Crystal record: Ba2Zn2Al (Immm)

Ba2Zn2Al was derived from Sr2Zn2Al (Immm) by replacing Sr by Ba.

We optimised the atoms and lattice with plane-wave r2SCAN in our DFT code, keeping the symmetry. For comparison we relaxed it with the hybrid HSE06 (our DFT code), PBEsol (our DFT code) and the machine-learned potential PET-MAD-S 1.6.

Computing times, on virtual CPUs of a shared AMD EPYC server
Method | k-points | One run
r2SCAN (our DFT code) | 10×10×10 | 2.6 min on 1 CPU
PBEsol (our DFT code) | 10×10×10 | 1.8 min on 1 CPU
SCAN+rVV10 (VASP) | 10×10×10 | not given
MS2 (GPAW) | 10×10×10 | not given
HSE06 (our DFT code) | 8×8×8 | 45 s on 8 CPUs
PET-MAD-S 1.6 | n/a | under 1 s on 1 CPU
One run is the wall time to compute the 5-atom cell from scratch, at fixed geometry with those k-points, plus any analysis of its bands, orbitals and charges, which differs between methods.

HSE06 tends to make a metal's bands too wide and its moments too large, so a GGA is often nearer to measurement. The density of states is a broadened average over interpolated bands, and can be 20% or more from the value at the Fermi level itself.

data_Ba2Zn2Al
_symmetry_space_group_name_H-M 'Immm'
_symmetry_Int_Tables_number 71
_cell_length_a 4.501
_cell_length_b 6.449
_cell_length_c 10.445
_cell_angle_alpha 90
_cell_angle_beta 90
_cell_angle_gamma 90
loop_
_atom_site_label
_atom_site_fract_x
_atom_site_fract_y
_atom_site_fract_z
Al1 0.5 0 0
Zn1 0 0.2036 0
Ba1 0 0 0.3224

Property | r2SCAN | HSE06 | PBEsol | PET-MAD-S 1.6
Formation energy (eV/atom) | −0.249 | −0.208 | −0.202 | −0.257
Volume per atom (Å³) | 30.32 | 30.88 | 28.61 | 30.04
Bulk modulus (GPa) | n/a | 27 | 30 | 27
Density of states at E_F (states/eV per atom) | 0.63 | 0.65 | 0.68 | n/a
Shear modulus (GPa) | n/a | 15 | 17 | 13
Debye temperature from elasticity (K) | n/a | 192 | 198 | 177
Highest phonon at Γ (cm⁻¹) | 303 | 283 | 294 | 272

It has no band gap in r2SCAN. It has none in HSE06 either.

At 0 K, r2SCAN finds no imaginary vibration at the zone centre.